Relaxed structures: HAlSO5

In HAlSO5, one Al atom in 4 was replaced by Ga, Ge or Pb. All runs used one cell of 32 atoms, in which the atoms and the lattice relaxed.

HAlSO5 (C2/c), relaxed in r2SCAN:
{"group": "C2/c", "cell": {"a": 7.116, "b": 7.056, "c": 7.016, "beta": 119.27}, "sites": [["Al", "4a", 0, 0, 0], ["H", "4e", 0, 0.2222, 0.75], ["O", "4e", 0, 0.0853, 0.75], ["O", "8f", 0.0022, 0.2562, 0.0791], ["O", "8f", 0.1881, 0.4981, 0.8458], ["S", "4e", 0, 0.3765, 0.25]]}

HAlSO5 (C2/c), relaxed in HSE06:
{"group": "C2/c", "cell": {"a": 7.103, "b": 7.148, "c": 7.016, "beta": 118.94}, "sites": [["Al", "4a", 0, 0, 0], ["H", "4e", 0, 0.2194, 0.75], ["O", "4e", 0, 0.0847, 0.75], ["O", "8f", 0.0101, 0.2522, 0.0841], ["O", "8f", 0.1874, 0.4936, 0.3503], ["S", "4e", 0, 0.371, 0.25]]}

Ga substituting for Al in HAlSO5 (C2/c), 1 in 4, relaxed in r2SCAN:
{"group": "P-1", "cell": {"a": 7.052, "b": 7.083, "c": 7.165, "alpha": 90.92, "beta": 90.25, "gamma": 119.78}, "sites": [["Al", "1c", 0, 0.5, 0], ["Al", "2i", 0.2446, 0.9942, 0.253], ["Ga", "1h", 0.5, 0.5, 0.5], ["H", "2i", 0.1412, 0.2323, 0.4016], ["H", "2i", 0.331, 0.7244, 0.1618], ["O", "2i", 0.0515, 0.0869, 0.7809], ["O", "2i", 0.0837, 0.6697, 0.7772], ["O", "2i", 0.1658, 0.8477, 0.4918], ["O", "2i", 0.205, 0.7412, 0.1372], ["O", "2i", 0.2187, 0.4219, 0.9621], ["O", "2i", 0.2694, 0.575, 0.5437], ["O", "2i", 0.2812, 0.2429, 0.3785], ["O", "2i", 0.3169, 0.1451, 0.0213], ["O", "2i", 0.4352, 0.3441, 0.7472], ["O", "2i", 0.4598, 0.9236, 0.707], ["S", "2i", 0.2473, 0.7537, 0.6305], ["S", "2i", 0.2529, 0.2495, 0.879]]}

Ga substituting for Al in HAlSO5 (C2/c), 1 in 4, relaxed in PBEsol:
{"group": "P-1", "cell": {"a": 7.027, "b": 7.082, "c": 7.196, "alpha": 90.98, "beta": 90.26, "gamma": 119.66}, "sites": [["Al", "1c", 0, 0.5, 0], ["Al", "2i", 0.2432, 0.9931, 0.2542], ["Ga", "1h", 0.5, 0.5, 0.5], ["H", "2i", 0.1363, 0.2278, 0.4106], ["H", "2i", 0.3312, 0.7204, 0.1676], ["O", "2i", 0.0535, 0.0864, 0.7805], ["O", "2i", 0.0845, 0.6731, 0.7805], ["O", "2i", 0.159, 0.845, 0.4928], ["O", "2i", 0.2046, 0.7396, 0.1398], ["O", "2i", 0.2212, 0.424, 0.9612], ["O", "2i", 0.2669, 0.573, 0.5454], ["O", "2i", 0.2792, 0.2419, 0.3808], ["O", "2i", 0.3188, 0.1451, 0.0234], ["O", "2i", 0.4407, 0.3437, 0.7489], ["O", "2i", 0.4614, 0.9271, 0.7032], ["S", "2i", 0.246, 0.7541, 0.6313], ["S", "2i", 0.2554, 0.2497, 0.8799]]}

Ga substituting for Al in HAlSO5 (C2/c), 1 in 4, relaxed in HSE06:
{"group": "P-1", "cell": {"a": 7.129, "b": 7.141, "c": 7.15, "alpha": 88.57, "beta": 88.89, "gamma": 60.28}, "sites": [["Al", "1b", 0, 0, 0.5], ["Al", "2i", 0.2492, 0.2452, 0.2473], ["Ga", "1e", 0.5, 0.5, 0], ["H", "2i", 0.1025, 0.668, 0.6542], ["H", "2i", 0.4081, 0.8529, 0.8898], ["O", "2i", 0.0368, 0.2054, 0.3646], ["O", "2i", 0.0441, 0.5397, 0.2159], ["O", "2i", 0.0768, 0.0872, 0.7275], ["O", "2i", 0.1728, 0.1808, 0.0061], ["O", "2i", 0.1969, 0.7242, 0.0394], ["O", "2i", 0.2945, 0.7889, 0.466], ["O", "2i", 0.3364, 0.3021, 0.483], ["O", "2i", 0.4193, 0.4276, 0.75], ["O", "2i", 0.4562, 0.9509, 0.2732], ["O", "2i", 0.4606, 0.2833, 0.1235], ["S", "2i", 0, 0.7468, 0.1307], ["S", "2i", 0.4968, 0.7544, 0.3775]]}

Ge substituting for Al in HAlSO5 (C2/c), 1 in 4, spin-polarized, relaxed in r2SCAN:
{"group": "P-1", "cell": {"a": 7.086, "b": 7.122, "c": 7.248, "alpha": 90.48, "beta": 90.93, "gamma": 119.55}, "sites": [["Al", "1c", 0, 0.5, 0], ["Al", "2i", 0.2381, 0.9866, 0.2561], ["Ge", "1h", 0.5, 0.5, 0.5], ["H", "2i", 0.1308, 0.2186, 0.4117], ["H", "2i", 0.3269, 0.7183, 0.1684], ["O", "2i", 0.0566, 0.0962, 0.7775], ["O", "2i", 0.0952, 0.6838, 0.7874], ["O", "2i", 0.1637, 0.8507, 0.4982], ["O", "2i", 0.1996, 0.7335, 0.1466], ["O", "2i", 0.2171, 0.42, 0.9666], ["O", "2i", 0.2574, 0.5724, 0.5507], ["O", "2i", 0.2689, 0.2331, 0.3762], ["O", "2i", 0.3047, 0.1357, 0.0268], ["O", "2i", 0.4397, 0.3447, 0.7626], ["O", "2i", 0.465, 0.9242, 0.7019], ["S", "2i", 0.2475, 0.7574, 0.6356], ["S", "2i", 0.2521, 0.2491, 0.8853]]}

Ge substituting for Al in HAlSO5 (C2/c), 1 in 4, spin-polarized, relaxed in PBEsol:
{"group": "P-1", "cell": {"a": 7.061, "b": 7.129, "c": 7.276, "alpha": 90.58, "beta": 90.82, "gamma": 119.45}, "sites": [["Al", "1c", 0, 0.5, 0], ["Al", "2i", 0.2371, 0.9856, 0.2568], ["Ge", "1h", 0.5, 0.5, 0.5], ["H", "2i", 0.1264, 0.2151, 0.4169], ["H", "2i", 0.328, 0.7153, 0.1719], ["O", "2i", 0.0585, 0.0962, 0.7767], ["O", "2i", 0.095, 0.6856, 0.7898], ["O", "2i", 0.1581, 0.8484, 0.499], ["O", "2i", 0.1997, 0.7326, 0.1478], ["O", "2i", 0.2196, 0.4221, 0.9654], ["O", "2i", 0.2562, 0.5712, 0.552], ["O", "2i", 0.2669, 0.2317, 0.3775], ["O", "2i", 0.3061, 0.1356, 0.0281], ["O", "2i", 0.4449, 0.3439, 0.7634], ["O", "2i", 0.4658, 0.9271, 0.6994], ["S", "2i", 0.2465, 0.7576, 0.6363], ["S", "2i", 0.2544, 0.2494, 0.8856]]}

Pb substituting for Al in HAlSO5 (C2/c), 1 in 4, spin-polarized, relaxed in r2SCAN:
{"group": "P-1", "cell": {"a": 7.223, "b": 7.252, "c": 7.336, "alpha": 118.35, "beta": 92.08, "gamma": 91.47}, "sites": [["Al", "1c", 0, 0.5, 0], ["Al", "2i", 0.256, 0.2533, 0.2307], ["H", "2i", 0.1561, 0.6003, 0.3282], ["H", "2i", 0.3859, 0.913, 0.1138], ["O", "2i", 0.0112, 0.1357, 0.2159], ["O", "2i", 0.0178, 0.2122, 0.807], ["O", "2i", 0.1557, 0.4711, 0.1983], ["O", "2i", 0.195, 0.9235, 0.5722], ["O", "2i", 0.2132, 0.5861, 0.8944], ["O", "2i", 0.2512, 0.4079, 0.5265], ["O", "2i", 0.265, 0.0874, 0.9395], ["O", "2i", 0.3439, 0.0216, 0.2429], ["O", "2i", 0.4486, 0.3349, 0.7592], ["O", "2i", 0.4821, 0.6667, 0.7607], ["Pb", "1f", 0.5, 0, 0.5], ["S", "2i", 0.1136, 0.0222, 0.7757], ["S", "2i", 0.349, 0.4969, 0.7344]]}

Pb substituting for Al in HAlSO5 (C2/c), 1 in 4, spin-polarized, relaxed in PBEsol:
{"group": "P-1", "cell": {"a": 7.262, "b": 7.267, "c": 7.343, "alpha": 91.94, "beta": 118.81, "gamma": 91.2}, "sites": [["Al", "1g", 0, 0.5, 0.5], ["Al", "2i", 0.2458, 0.2435, 0.2699], ["H", "2i", 0.1054, 0.6583, 0.8296], ["H", "2i", 0.4145, 0.8902, 0.6112], ["O", "2i", 0.0278, 0.3444, 0.3017], ["O", "2i", 0.086, 0.244, 0.9733], ["O", "2i", 0.0886, 0.7104, 0.3963], ["O", "2i", 0.1655, 0.0534, 0.7394], ["O", "2i", 0.1721, 0.9827, 0.2721], ["O", "2i", 0.2896, 0.4798, 0.6976], ["O", "2i", 0.3618, 0.4873, 0.2808], ["O", "2i", 0.4145, 0.6973, 0.0677], ["O", "2i", 0.4165, 0.2357, 0.5622], ["O", "2i", 0.4775, 0.1555, 0.2573], ["Pb", "1d", 0.5, 0, 0], ["S", "2i", 0.0004, 0.1508, 0.7626], ["S", "2i", 0.4817, 0.3861, 0.7274]]}

Pb substituting for Al in HAlSO5 (C2/c), 1 in 4, spin-polarized, relaxed in HSE06:
{"group": "P-1", "cell": {"a": 7.241, "b": 7.326, "c": 7.358, "alpha": 118.33, "beta": 92.24, "gamma": 91.33}, "sites": [["Al", "1c", 0, 0.5, 0], ["Al", "2i", 0.2556, 0.254, 0.2309], ["H", "2i", 0.1532, 0.5955, 0.3274], ["H", "2i", 0.3875, 0.9191, 0.1168], ["O", "2i", 0.0125, 0.2127, 0.8107], ["O", "2i", 0.0135, 0.1338, 0.222], ["O", "2i", 0.1528, 0.4687, 0.1981], ["O", "2i", 0.195, 0.9345, 0.5772], ["O", "2i", 0.2143, 0.576, 0.8898], ["O", "2i", 0.2583, 0.4143, 0.5258], ["O", "2i", 0.2584, 0.0882, 0.9417], ["O", "2i", 0.3516, 0.0293, 0.2465], ["O", "2i", 0.4509, 0.3317, 0.7513], ["O", "2i", 0.4838, 0.6659, 0.7702], ["Pb", "1f", 0.5, 0, 0.5], ["S", "2i", 0.1103, 0.0256, 0.7766], ["S", "2i", 0.3518, 0.4952, 0.7336]]}
